Relaxed structures: TaPtS2Se2

In TaPtS2Se2, every Ta atom was replaced by V, Nb, W or Re. Each began in the structure of TaPtS2Se2, and the atoms and the lattice relaxed within its symmetry.

VPtS2Se2 (Pm), spin-polarized, relaxed in rev-vdW-DF2 (VASP):
{"group": "Pm", "cell": {"a": 5.695, "b": 3.514, "c": 5.813, "beta": 90.06}, "sites": [["Pt", "1a", 0.0065, 0, 0.0275], ["S", "1a", 0.2771, 0, 0.3598], ["S", "1b", 0.2122, 0.5, 0.8315], ["Se", "1a", 0.7679, 0, 0.6605], ["Se", "1b", 0.7168, 0.5, 0.1701], ["V", "1b", 0.0196, 0.5, 0.4506]]}

VPtS2Se2 (Pm), held on the lattice of TaPtS2Se2, spin-polarized, relaxed in rev-vdW-DF2 (VASP):
{"group": "Pm", "cell": {"a": 5.921, "b": 3.521, "c": 5.945, "beta": 90.43}, "sites": [["Pt", "1a", 0.0248, 0, 0.0044], ["S", "1a", 0.356, 0, 0.2641], ["S", "1b", 0.8335, 0.5, 0.2021], ["Se", "1a", 0.6605, 0, 0.7791], ["Se", "1b", 0.1716, 0.5, 0.7302], ["V", "1b", 0.4536, 0.5, 0.0201]]}
